Relaxed structures: PbCdSe2

In PbCdSe2, every Se atom was replaced by S or Te. Each began in the structure of PbCdSe2, and the atoms and the lattice relaxed within its symmetry.

PbCdSe2 (P3m1), unstable to distortion according to a learned potential, relaxed in PBEsol (GPAW):
{"group": "P3m1", "cell": {"a": 4.313, "c": 8.097}, "sites": [["Cd", "1a", 0, 0, 0.0046], ["Pb", "1b", "1/3", "2/3", 0.5102], ["Se", "1a", 0, 0, 0.3366], ["Se", "1b", "1/3", "2/3", 0.9026]]}

PbCdS2 (P3m1), unstable to distortion according to a learned potential, relaxed in PBEsol (GPAW):
{"group": "P3m1", "cell": {"a": 4.153, "c": 7.748}, "sites": [["Cd", "1a", 0, 0, 0.0034], ["Pb", "1b", "1/3", "2/3", 0.5089], ["S", "1a", 0, 0, 0.3359], ["S", "1b", "1/3", "2/3", 0.9057]]}

PbCdS2 (P3m1), held on the lattice of PbCdSe2, relaxed in PBEsol (GPAW):
{"group": "P3m1", "cell": {"a": 4.313, "c": 8.098}, "sites": [["Cd", "1a", 0, 0, 0.0027], ["Pb", "1b", "1/3", "2/3", 0.4962], ["S", "1a", 0, 0, 0.3382], ["S", "1b", "1/3", "2/3", 0.917]]}
